Relaxed structures: PdNi7Si8

In PdNi7Si8, every Pd atom was replaced by Ru or Pt. Each began in the structure of PdNi7Si8, and the atoms and the lattice relaxed within its symmetry.

RuNi7Si8 (Cm), relaxed in PBEsol (VASP):
{"group": "Cm", "cell": {"a": 11.608, "b": 6.262, "c": 5.313, "beta": 90.08}, "sites": [["Ni", "2a", 0.0285, 0, 0.5065], ["Ni", "2a", 0.467, 0.5, 0.003], ["Ni", "2a", 0.471, 0, 0.0093], ["Ni", "4b", 0.2216, 0.2336, 0.4947], ["Ni", "4b", 0.2796, 0.2469, 0.9927], ["Ru", "2a", 0.0332, 0.5, 0.5062], ["Si", "2a", 0.158, 0, 0.1802], ["Si", "2a", 0.1675, 0.5, 0.1856], ["Si", "2a", 0.3334, 0.5, 0.6793], ["Si", "2a", 0.3431, 0, 0.6842], ["Si", "4b", 0.0898, 0.2468, 0.8184], ["Si", "4b", 0.4081, 0.2538, 0.3172]]}

PtNi7Si8 (Cm), relaxed in r2SCAN (VASP):
{"group": "Cm", "cell": {"a": 11.315, "b": 6.689, "c": 5.213, "beta": 90.11}, "sites": [["Ni", "2a", 0.029, 0, 0.0055], ["Ni", "2a", 0.0329, 0.5, 0.0042], ["Ni", "2a", 0.468, 0.5, 0.5082], ["Ni", "4b", 0.2196, 0.25, 0.9915], ["Ni", "4b", 0.2787, 0.2492, 0.4945], ["Pt", "2a", 0.471, 0, 0.5028], ["Si", "2a", 0.1632, 0, 0.68], ["Si", "2a", 0.1738, 0.5, 0.6871], ["Si", "2a", 0.3309, 0, 0.1659], ["Si", "2a", 0.3317, 0.5, 0.1865], ["Si", "4b", 0.0888, 0.2381, 0.3157], ["Si", "4b", 0.4126, 0.2549, 0.8282]]}

PtNi7Si8 (Cm), relaxed in PBEsol (VASP):
{"group": "Cm", "cell": {"a": 11.225, "b": 6.697, "c": 5.207, "beta": 90.12}, "sites": [["Ni", "2a", 0.0301, 0, 0.0069], ["Ni", "2a", 0.0335, 0.5, 0.0059], ["Ni", "2a", 0.4671, 0.5, 0.5099], ["Ni", "4b", 0.2188, 0.2502, 0.9897], ["Ni", "4b", 0.2797, 0.249, 0.4929], ["Pt", "2a", 0.4702, 0, 0.5044], ["Si", "2a", 0.1646, 0, 0.6802], ["Si", "2a", 0.1749, 0.5, 0.6865], ["Si", "2a", 0.3293, 0, 0.1665], ["Si", "2a", 0.3303, 0.5, 0.1871], ["Si", "4b", 0.0876, 0.2383, 0.3155], ["Si", "4b", 0.414, 0.2551, 0.8283]]}
